Crystal record: In2GaAlSb4 (Pmm2)

The starting structure is that of InAlSb2 (P-4m2), with 1/2 of the Al replaced by Ga in one ordered arrangement.

We optimised the atoms and lattice with plane-wave PBEsol in VASP, keeping the symmetry. We then ran the hybrid PBE0 (VASP) on the result. For comparison we relaxed it with the machine-learned potential PET-OMat-S.

Computing times, on virtual CPUs of a shared server
Method | k-points | One run
PBEsol (VASP) | 5×3×4 | not given
r2SCAN (GPAW) | 5×3×4 | 4.2 min on 6 CPUs
PBE0 (VASP) | 3×2×2 | not given
PET-OMat-S | n/a | under 1 s on 1 CPU
One run is the wall time to compute the 8-atom cell from scratch, at fixed geometry with those k-points, plus any analysis of its bands, orbitals and charges, which differs between methods.

The hardness isn't simulated, but is estimated as 0.151 times the shear modulus, by Teter's empirical rule. In tests on known covalent crystals, that was typically within 20% of the measured hardness, and at times 50% off. It leaves out the hardening of real samples by alloying, dopants and other defects.

Band gap (eV): PBEsol gives 0.06, PBE0 gives 1.53
Formation energy (eV/atom): PBEsol gives −0.078, PET-OMat-S gives −0.115
Volume per atom (Å³): PBEsol gives 31.67, PET-OMat-S gives 33.21
Bulk modulus (GPa): PBEsol gives 44, PET-OMat-S gives 41
Vickers hardness estimate (GPa): PBEsol gives 3.5, PET-OMat-S gives 3.3
Shear modulus (GPa): PBEsol gives 23, PET-OMat-S gives 22

The PBEsol gap is so narrow that the bands may be crossed or inverted.

At 0 K, PBEsol finds no imaginary vibration at the zone centre, though local-orbital PBE in the program CP2K finds it unstable, with imaginary vibration at the zone centre (down to 105i cm⁻¹).

The crystal is orthorhombic (Pmm2). Its primitive cell in extended XYZ format, in Å:
8
Lattice="4.4845 0 0 0 8.9549 0 0 0 6.3084" pbc="T T T"
Al 0 4.477 6.304
Ga 0 0 0.002
In 2.242 2.229 3.153
In 2.242 6.725 3.153
Sb 2.242 0 4.848
Sb 0 2.228 1.473
Sb 2.242 4.477 4.828
Sb 0 6.727 1.473